Crystal record: Pb2Sc2O5 (C2/m)

This crystal was built from Sr2Sc2O5 (C2/m) by replacing Sr by Pb.

r2SCAN: meta-GGA DFT (VASP), gave the structure
HSE06: hybrid DFT (VASP), at the r2SCAN geometry
PBEsol: plane-wave DFT (VASP), relaxed for itself
MACE-MPA-0: machine-learned potential, relaxed for itself

Computing times, on virtual CPUs of a shared Intel Xeon server
Method | k-points | One run
r2SCAN (VASP) | 6×6×4 | not given
r2SCAN (GPAW) | 6×6×4 | 14 min on 8 CPUs
PBEsol (VASP) | 6×6×4 | not given
r2SCAN+rVV10 (VASP) | 6×6×4 | not given
TASK (VASP) | 6×6×4 | not given
HSE06 (VASP) | 4×4×3 | not given
HSE06+BSE (VASP) | 6×6×4 | not given
MACE-MPA-0 | n/a | under 1 s on 1 CPU
One run is the wall time to compute the 9-atom cell from scratch, at fixed geometry with those k-points, plus any analysis of its bands, orbitals and charges, which differs between methods. The time of a method with +BSE in its name includes its semilocal bands and screening, but not the run whose gap it borrows.

A machine-learned potential finds that this structure, once disturbed, distorts and gains at least 8 meV per atom. Spin-orbit coupling is left out of the properties listed below, though the crystal holds Pb.

Property | Method and value
Band gap (eV) | r2SCAN gives 2.48, HSE06 gives 3.14, PBEsol gives 2.05
Formation energy (eV/atom) | r2SCAN gives −2.568, PBEsol gives −2.407, MACE-MPA-0 gives −2.490
Volume per atom (Å³) | r2SCAN gives 15.65, PBEsol gives 15.31, MACE-MPA-0 gives 16.10
Bulk modulus (GPa) | MACE-MPA-0 gives 69
Harmonic-mean electron mass (m_e) | r2SCAN gives 0.802
Harmonic-mean hole mass (m_e) | PBEsol gives 1.36

In r2SCAN the gap is indirect; the valence edge is mainly O p. Excitons were added by the Bethe-Salpeter equation (HSE06+BSE, in VASP), on r2SCAN bands moved rigidly to the gap of HSE06. The equation's k-mesh and limited bands can put its refractive index 5% off, or 10% near the absorption edge. HSE06's gap is often 1 to 3 eV too narrow in a wide-gap crystal, and about 1 eV in a thin film, which puts the excitons too low by as much, and an index up to 15% too high. In HSE06+BSE, the mean refractive index at 589 nm is 2.55.

At 0 K, MACE-MPA-0 finds it unstable, with imaginary vibration at the zone centre (down to 28i cm⁻¹).

The crystal is monoclinic, C2/m (No. 12), with a = 11.693 Å, b = 4.148 Å, c = 5.995 Å, β = 104.4°. Its sites are O 2a (0, 0, 0), 4i (0.1724, 0, 0.565), 4i (0.3268, 0, 0.042); Sc 4i (0.8523, 0, 0.114); Pb 4i (0.6200, 0, 0.342). Sc has 5 O at 2.01 to 2.12 Å; Pb has 4 O at 2.35 to 2.53 Å.